Relaxed structures: Ti4W3IrSi8

A uniaxial stress strained Ti4W3IrSi8 along [010]. Positive strain is tensile. Indices refer to the conventional cell of the ordered crystal (Pm). The atoms and the rest of the lattice relaxed, so that the only stress is the imposed one.

Ti4W3IrSi8 (Pm), unstable to distortion according to a learned potential, relaxed in r2SCAN (VASP):
{"group": "Pm", "cell": {"a": 6.066, "b": 3.932, "c": 9.572, "beta": 91.08}, "sites": [["Ir", "1a", 0.1634, 0, 0.4364], ["Si", "1a", 0.0337, 0, 0.1772], ["Si", "1a", 0.0473, 0, 0.6791], ["Si", "1a", 0.5302, 0, 0.5707], ["Si", "1a", 0.5596, 0, 0.0734], ["Si", "1b", 0.4448, 0.5, 0.4251], ["Si", "1b", 0.4646, 0.5, 0.9256], ["Si", "1b", 0.9555, 0.5, 0.3253], ["Si", "1b", 0.9608, 0.5, 0.8236], ["Ti", "1a", 0.1871, 0, 0.9328], ["Ti", "1a", 0.6834, 0, 0.8153], ["Ti", "1b", 0.3253, 0.5, 0.1776], ["Ti", "1b", 0.8113, 0.5, 0.5669], ["W", "1a", 0.6843, 0, 0.3223], ["W", "1b", 0.3185, 0.5, 0.6791], ["W", "1b", 0.8304, 0.5, 0.0695]]}

Ti4W3IrSi8 (Pm), +1% uniaxial strain along [010], relaxed in PBEsol (VASP):
{"group": "Pm", "cell": {"a": 5.916, "b": 4.005, "c": 9.56, "beta": 90.78}, "sites": [["Ir", "1a", 0.1699, 0, 0.4278], ["Si", "1a", 0.035, 0, 0.1742], ["Si", "1a", 0.049, 0, 0.6765], ["Si", "1a", 0.5355, 0, 0.5742], ["Si", "1a", 0.5557, 0, 0.0739], ["Si", "1b", 0.4509, 0.5, 0.4249], ["Si", "1b", 0.4603, 0.5, 0.9252], ["Si", "1b", 0.9508, 0.5, 0.3263], ["Si", "1b", 0.9579, 0.5, 0.8255], ["Ti", "1a", 0.1837, 0, 0.9302], ["Ti", "1a", 0.6815, 0, 0.8186], ["Ti", "1b", 0.3278, 0.5, 0.1783], ["Ti", "1b", 0.8192, 0.5, 0.5687], ["W", "1a", 0.6766, 0, 0.3248], ["W", "1b", 0.3188, 0.5, 0.6782], ["W", "1b", 0.8275, 0.5, 0.0727]]}

Ti4W3IrSi8 (Pm), +1% uniaxial strain along [010], relaxed in r2SCAN (VASP):
{"group": "Pm", "cell": {"a": 6.018, "b": 3.971, "c": 9.565, "beta": 90.96}, "sites": [["Ir", "1a", 0.166, 0, 0.4328], ["Si", "1a", 0.0325, 0, 0.1766], ["Si", "1a", 0.0491, 0, 0.6783], ["Si", "1a", 0.5307, 0, 0.5719], ["Si", "1a", 0.5593, 0, 0.0735], ["Si", "1b", 0.4479, 0.5, 0.4252], ["Si", "1b", 0.4637, 0.5, 0.9254], ["Si", "1b", 0.9517, 0.5, 0.3253], ["Si", "1b", 0.9607, 0.5, 0.8242], ["Ti", "1a", 0.1867, 0, 0.9322], ["Ti", "1a", 0.6835, 0, 0.8163], ["Ti", "1b", 0.3262, 0.5, 0.1779], ["Ti", "1b", 0.8143, 0.5, 0.5678], ["W", "1a", 0.6804, 0, 0.3236], ["W", "1b", 0.3181, 0.5, 0.6787], ["W", "1b", 0.8292, 0.5, 0.0705]]}

Ti4W3IrSi8 (Pm), +2% uniaxial strain along [010], relaxed in PBEsol (VASP):
{"group": "Pm", "cell": {"a": 5.883, "b": 4.045, "c": 9.554, "beta": 90.71}, "sites": [["Ir", "1a", 0.1704, 0, 0.4258], ["Si", "1a", 0.0344, 0, 0.1736], ["Si", "1a", 0.05, 0, 0.6758], ["Si", "1a", 0.5355, 0, 0.5746], ["Si", "1a", 0.5556, 0, 0.0741], ["Si", "1b", 0.4524, 0.5, 0.4248], ["Si", "1b", 0.4596, 0.5, 0.9251], ["Si", "1b", 0.9494, 0.5, 0.3265], ["Si", "1b", 0.9576, 0.5, 0.8261], ["Ti", "1a", 0.1835, 0, 0.9295], ["Ti", "1a", 0.6814, 0, 0.8194], ["Ti", "1b", 0.3284, 0.5, 0.1783], ["Ti", "1b", 0.821, 0.5, 0.5693], ["W", "1a", 0.6754, 0, 0.3255], ["W", "1b", 0.3188, 0.5, 0.6781], ["W", "1b", 0.8267, 0.5, 0.0736]]}

Ti4W3IrSi8 (Pm), +2% uniaxial strain along [010], relaxed in r2SCAN (VASP):
{"group": "Pm", "cell": {"a": 5.976, "b": 4.01, "c": 9.56, "beta": 90.84}, "sites": [["Ir", "1a", 0.1682, 0, 0.4295], ["Si", "1a", 0.0316, 0, 0.1758], ["Si", "1a", 0.0507, 0, 0.6775], ["Si", "1a", 0.5311, 0, 0.5727], ["Si", "1a", 0.5588, 0, 0.0735], ["Si", "1b", 0.4506, 0.5, 0.4252], ["Si", "1b", 0.4626, 0.5, 0.9254], ["Si", "1b", 0.9491, 0.5, 0.3254], ["Si", "1b", 0.9603, 0.5, 0.8249], ["Ti", "1a", 0.186, 0, 0.9316], ["Ti", "1a", 0.6834, 0, 0.8172], ["Ti", "1b", 0.3271, 0.5, 0.1782], ["Ti", "1b", 0.8171, 0.5, 0.5685], ["W", "1a", 0.6773, 0, 0.3245], ["W", "1b", 0.3181, 0.5, 0.6785], ["W", "1b", 0.8279, 0.5, 0.0716]]}

Ti4W3IrSi8 (Pm), +3% uniaxial strain along [010], relaxed in PBEsol (VASP):
{"group": "Pm", "cell": {"a": 5.853, "b": 4.085, "c": 9.548, "beta": 90.68}, "sites": [["Ir", "1a", 0.1708, 0, 0.4246], ["Si", "1a", 0.0337, 0, 0.1732], ["Si", "1a", 0.0508, 0, 0.6752], ["Si", "1a", 0.5355, 0, 0.575], ["Si", "1a", 0.5554, 0, 0.0743], ["Si", "1b", 0.4536, 0.5, 0.4245], ["Si", "1b", 0.4589, 0.5, 0.9249], ["Si", "1b", 0.9483, 0.5, 0.3266], ["Si", "1b", 0.9573, 0.5, 0.8265], ["Ti", "1a", 0.1832, 0, 0.929], ["Ti", "1a", 0.6813, 0, 0.8202], ["Ti", "1b", 0.3287, 0.5, 0.1781], ["Ti", "1b", 0.8224, 0.5, 0.5698], ["W", "1a", 0.6749, 0, 0.3261], ["W", "1b", 0.3187, 0.5, 0.6778], ["W", "1b", 0.8262, 0.5, 0.0742]]}

Ti4W3IrSi8 (Pm), +3% uniaxial strain along [010], relaxed in r2SCAN (VASP):
{"group": "Pm", "cell": {"a": 5.941, "b": 4.049, "c": 9.554, "beta": 90.76}, "sites": [["Ir", "1a", 0.1693, 0, 0.4273], ["Si", "1a", 0.031, 0, 0.1752], ["Si", "1a", 0.0519, 0, 0.6768], ["Si", "1a", 0.5311, 0, 0.5732], ["Si", "1a", 0.5586, 0, 0.0736], ["Si", "1b", 0.4524, 0.5, 0.4251], ["Si", "1b", 0.4618, 0.5, 0.9253], ["Si", "1b", 0.9474, 0.5, 0.3256], ["Si", "1b", 0.96, 0.5, 0.8254], ["Ti", "1a", 0.1855, 0, 0.931], ["Ti", "1a", 0.6832, 0, 0.818], ["Ti", "1b", 0.3279, 0.5, 0.1783], ["Ti", "1b", 0.8191, 0.5, 0.569], ["W", "1a", 0.6757, 0, 0.3252], ["W", "1b", 0.3181, 0.5, 0.6784], ["W", "1b", 0.827, 0.5, 0.0726]]}

Ti4W3IrSi8 (Pm), +3% uniaxial strain along [010], other dimensions held, relaxed in PBEsol (VASP):
{"group": "Pm", "cell": {"a": 5.957, "b": 4.085, "c": 9.565, "beta": 90.9}, "sites": [["Ir", "1a", 0.1694, 0, 0.427], ["Si", "1a", 0.032, 0, 0.1741], ["Si", "1a", 0.0509, 0, 0.6757], ["Si", "1a", 0.5326, 0, 0.5741], ["Si", "1a", 0.5572, 0, 0.0742], ["Si", "1b", 0.4529, 0.5, 0.4243], ["Si", "1b", 0.461, 0.5, 0.9249], ["Si", "1b", 0.949, 0.5, 0.3267], ["Si", "1b", 0.9592, 0.5, 0.8261], ["Ti", "1a", 0.1854, 0, 0.9298], ["Ti", "1a", 0.6834, 0, 0.8193], ["Ti", "1b", 0.3268, 0.5, 0.1778], ["Ti", "1b", 0.8187, 0.5, 0.5694], ["W", "1a", 0.6768, 0, 0.3255], ["W", "1b", 0.3177, 0.5, 0.6777], ["W", "1b", 0.827, 0.5, 0.0734]]}

Ti4W3IrSi8 (Pm), +3% uniaxial strain along [010], other dimensions held, relaxed in r2SCAN (VASP):
{"group": "Pm", "cell": {"a": 6.067, "b": 4.049, "c": 9.572, "beta": 91.08}, "sites": [["Ir", "1a", 0.166, 0, 0.4316], ["Si", "1a", 0.0295, 0, 0.1764], ["Si", "1a", 0.0513, 0, 0.6775], ["Si", "1a", 0.5279, 0, 0.5718], ["Si", "1a", 0.5609, 0, 0.0738], ["Si", "1b", 0.45, 0.5, 0.4248], ["Si", "1b", 0.4645, 0.5, 0.9254], ["Si", "1b", 0.9486, 0.5, 0.3255], ["Si", "1b", 0.9623, 0.5, 0.8246], ["Ti", "1a", 0.1884, 0, 0.9319], ["Ti", "1a", 0.6856, 0, 0.8169], ["Ti", "1b", 0.3252, 0.5, 0.1778], ["Ti", "1b", 0.8137, 0.5, 0.5683], ["W", "1a", 0.6803, 0, 0.3242], ["W", "1b", 0.3173, 0.5, 0.6784], ["W", "1b", 0.8286, 0.5, 0.0712]]}
